Relaxed structures: PdAg5Sn2

The amount of Li in PdAg5Sn2 was varied, by putting it in place of one Ag atom (site 3 of 5) in cells of 32 and 8 atoms. In each cell the atoms and the lattice relaxed.

PdAg5Sn2 (P3m1), relaxed in LDA (VASP):
{"group": "P3m1", "cell": {"a": 3.031, "c": 17.878}, "sites": [["Ag", "1a", 0, 0, 0.3644], ["Ag", "1a", 0, 0, 0.6323], ["Ag", "1a", 0, 0, 0.8764], ["Ag", "1b", "1/3", "2/3", 0.243], ["Ag", "1b", "1/3", "2/3", 0.754], ["Pd", "1a", 0, 0, 0.1228], ["Sn", "1b", "1/3", "2/3", 0.0092], ["Sn", "1b", "1/3", "2/3", 0.4979]]}

PdAg5Sn2 (P3m1), relaxed in HISS (our DFT code):
{"group": "P3m1", "cell": {"a": 3.111, "c": 18.445}, "sites": [["Ag", "1a", 0, 0, 0.3638], ["Ag", "1a", 0, 0, 0.6318], ["Ag", "1a", 0, 0, 0.8803], ["Ag", "1b", "1/3", "2/3", 0.24], ["Ag", "1b", "1/3", "2/3", 0.7559], ["Pd", "1a", 0, 0, 0.1193], ["Sn", "1b", "1/3", "2/3", 0.0121], ["Sn", "1b", "1/3", "2/3", 0.4969]]}

PdAg5Sn2 (P3m1), relaxed in HSE06 (our DFT code):
{"group": "P3m1", "cell": {"a": 3.117, "c": 18.459}, "sites": [["Ag", "1a", 0, 0, 0.3633], ["Ag", "1a", 0, 0, 0.6324], ["Ag", "1a", 0, 0, 0.8797], ["Ag", "1b", "1/3", "2/3", 0.24], ["Ag", "1b", "1/3", "2/3", 0.756], ["Pd", "1a", 0, 0, 0.1198], ["Sn", "1b", "1/3", "2/3", 0.0119], ["Sn", "1b", "1/3", "2/3", 0.4969]]}

Li substituting for Ag (site 3 of 5) in PdAg5Sn2 (P3m1), 5% Li, relaxed in r2SCAN (our DFT code) (doubtful: differences from other cells or methods may come from unequal k-meshes, smearings or other settings):
{"group": "P3m1", "cell": {"a": 6.202, "c": 18.302}, "sites": [["Ag", "1a", 0, 0, 0.2421], ["Ag", "1a", 0, 0, 0.7533], ["Ag", "1b", "1/3", "2/3", 0.3632], ["Ag", "1b", "1/3", "2/3", 0.8765], ["Ag", "3d", 0.0025, 0.5013, 0.7543], ["Ag", "3d", 0.3321, 0.1661, 0.8767], ["Ag", "3d", 0.3323, 0.1662, 0.3643], ["Ag", "3d", 0.3383, 0.1692, 0.6328], ["Ag", "3d", 0.5009, 0.0018, 0.2418], ["Li", "1b", "1/3", "2/3", 0.6318], ["Pd", "1b", "1/3", "2/3", 0.1223], ["Pd", "3d", 0.3326, 0.1663, 0.1219], ["Sn", "1a", 0, 0, 0.0108], ["Sn", "1a", 0, 0, 0.5002], ["Sn", "3d", 0.0003, 0.5001, 0.0111], ["Sn", "3d", 0.5001, 0.0002, 0.4969]]}

Li substituting for Ag (site 3 of 5) in PdAg5Sn2 (P3m1), 5% Li, relaxed in PBEsol (our DFT code) (doubtful: differences from other cells or methods may come from unequal k-meshes, smearings or other settings):
{"group": "P3m1", "cell": {"a": 6.121, "c": 18.112}, "sites": [["Ag", "1a", 0, 0, 0.2428], ["Ag", "1a", 0, 0, 0.7529], ["Ag", "1b", "1/3", "2/3", 0.3643], ["Ag", "1b", "1/3", "2/3", 0.8761], ["Ag", "3d", 0.0003, 0.5002, 0.754], ["Ag", "3d", 0.3316, 0.1658, 0.8768], ["Ag", "3d", 0.3331, 0.1665, 0.3653], ["Ag", "3d", 0.3371, 0.1685, 0.6318], ["Ag", "3d", 0.5006, 0.0013, 0.2426], ["Li", "1b", "1/3", "2/3", 0.6339], ["Pd", "1b", "1/3", "2/3", 0.1225], ["Pd", "3d", 0.333, 0.1665, 0.1222], ["Sn", "1a", 0, 0, 0.0095], ["Sn", "1a", 0, 0, 0.4996], ["Sn", "3d", 0.0002, 0.5001, 0.4974], ["Sn", "3d", 0.0002, 0.5001, 0.0095]]}

Li substituting for Ag (site 3 of 5) in PdAg5Sn2 (P3m1), 5% Li, relaxed in HISS (our DFT code):
{"group": "P3m1", "cell": {"a": 6.231, "c": 18.359}, "sites": [["Ag", "1a", 0, 0, 0.2412], ["Ag", "1a", 0, 0, 0.7538], ["Ag", "1b", "1/3", "2/3", 0.3644], ["Ag", "1b", "1/3", "2/3", 0.8789], ["Ag", "3d", 0.0002, 0.5001, 0.7547], ["Ag", "3d", 0.3323, 0.1662, 0.8797], ["Ag", "3d", 0.333, 0.1665, 0.3656], ["Ag", "3d", 0.3369, 0.1685, 0.6307], ["Ag", "3d", 0.5009, 0.0019, 0.2408], ["Li", "1b", "1/3", "2/3", 0.6304], ["Pd", "1b", "1/3", "2/3", 0.1201], ["Pd", "3d", 0.3323, 0.1661, 0.1196], ["Sn", "1a", 0, 0, 0.0118], ["Sn", "1a", 0, 0, 0.4989], ["Sn", "3d", 0.0004, 0.5002, 0.0124], ["Sn", "3d", 0.0005, 0.5002, 0.4966]]}

Li substituting for Ag (site 3 of 5) in PdAg5Sn2 (P3m1), 5% Li, relaxed in HSE06 (our DFT code):
{"group": "P3m1", "cell": {"a": 6.242, "c": 18.366}, "sites": [["Ag", "1a", 0, 0, 0.2413], ["Ag", "1a", 0, 0, 0.7537], ["Ag", "1b", "1/3", "2/3", 0.3641], ["Ag", "1b", "1/3", "2/3", 0.8784], ["Ag", "3d", 0.0008, 0.5004, 0.7547], ["Ag", "3d", 0.3322, 0.1661, 0.8791], ["Ag", "3d", 0.333, 0.1665, 0.3652], ["Ag", "3d", 0.3371, 0.1685, 0.6313], ["Ag", "3d", 0.5009, 0.0018, 0.2409], ["Li", "1b", "1/3", "2/3", 0.6312], ["Pd", "1b", "1/3", "2/3", 0.1206], ["Pd", "3d", 0.3324, 0.1662, 0.1201], ["Sn", "1a", 0, 0, 0.0116], ["Sn", "1a", 0, 0, 0.4989], ["Sn", "3d", 0.0004, 0.5002, 0.0121], ["Sn", "3d", 0.0004, 0.5002, 0.4968]]}

Li substituting for Ag (site 3 of 5) in PdAg5Sn2 (P3m1), 20% Li, relaxed in r2SCAN (our DFT code):
8
Lattice="1.5537 -2.6911 0 -3.1074 0 0 0 0 -18.0554" pbc="T T T"
Ag 0 0 -15.791
Ag -1.554 -0.897 -13.522
Li 0 0 -11.363
Sn -1.554 -0.897 -9.022
Ag 0 0 -6.651
Ag -1.554 -0.897 -4.417
Pd 0 0 -2.224
Sn -1.554 -0.897 -0.204

Li substituting for Ag (site 3 of 5) in PdAg5Sn2 (P3m1), 20% Li, relaxed in PBEsol (our DFT code):
8
Lattice="1.5353 -2.6591 0 -3.0705 0 0 0 0 -17.8734" pbc="T T T"
Ag 0 0 -15.639
Ag -1.535 -0.886 -13.394
Li 0 0 -11.268
Sn -1.535 -0.886 -8.926
Ag 0 0 -6.587
Ag -1.535 -0.886 -4.374
Pd 0 0 -2.198
Sn -1.535 -0.886 -0.171

Li substituting for Ag (site 3 of 5) in PdAg5Sn2 (P3m1), 20% Li, relaxed in LDA (VASP):
8
Lattice="1.5175 -2.6283 0 -3.0349 0 0 0 0 -17.6285" pbc="T T T"
Ag 0 0 -15.401
Ag -1.517 -0.876 -13.192
Li 0 0 -11.117
Sn -1.517 -0.876 -8.821
Ag 0 0 -6.506
Ag -1.517 -0.876 -4.327
Pd 0 0 -2.179
Sn -1.517 -0.876 -0.156

Li substituting for Ag (site 3 of 5) in PdAg5Sn2 (P3m1), 20% Li, relaxed in HISS (our DFT code):
8
Lattice="1.5616 -2.7048 0 -3.1233 0 0 0 0 -18.1347" pbc="T T T"
Ag 0 0 -15.912
Ag -1.562 -0.902 -13.605
Li 0 0 -11.374
Sn -1.562 -0.902 -9.056
Ag 0 0 -6.701
Ag -1.562 -0.902 -4.416
Pd 0 0 -2.19
Sn -1.562 -0.902 -0.218

Li substituting for Ag (site 3 of 5) in PdAg5Sn2 (P3m1), 20% Li, relaxed in HSE06 (our DFT code):
8
Lattice="1.5624 -2.7062 0 -3.1248 0 0 0 0 -18.1518" pbc="T T T"
Ag 0 0 -15.907
Ag -1.562 -0.902 -13.603
Li 0 0 -11.4
Sn -1.562 -0.902 -9.076
Ag 0 0 -6.708
Ag -1.562 -0.902 -4.425
Pd 0 0 -2.201
Sn -1.562 -0.902 -0.212
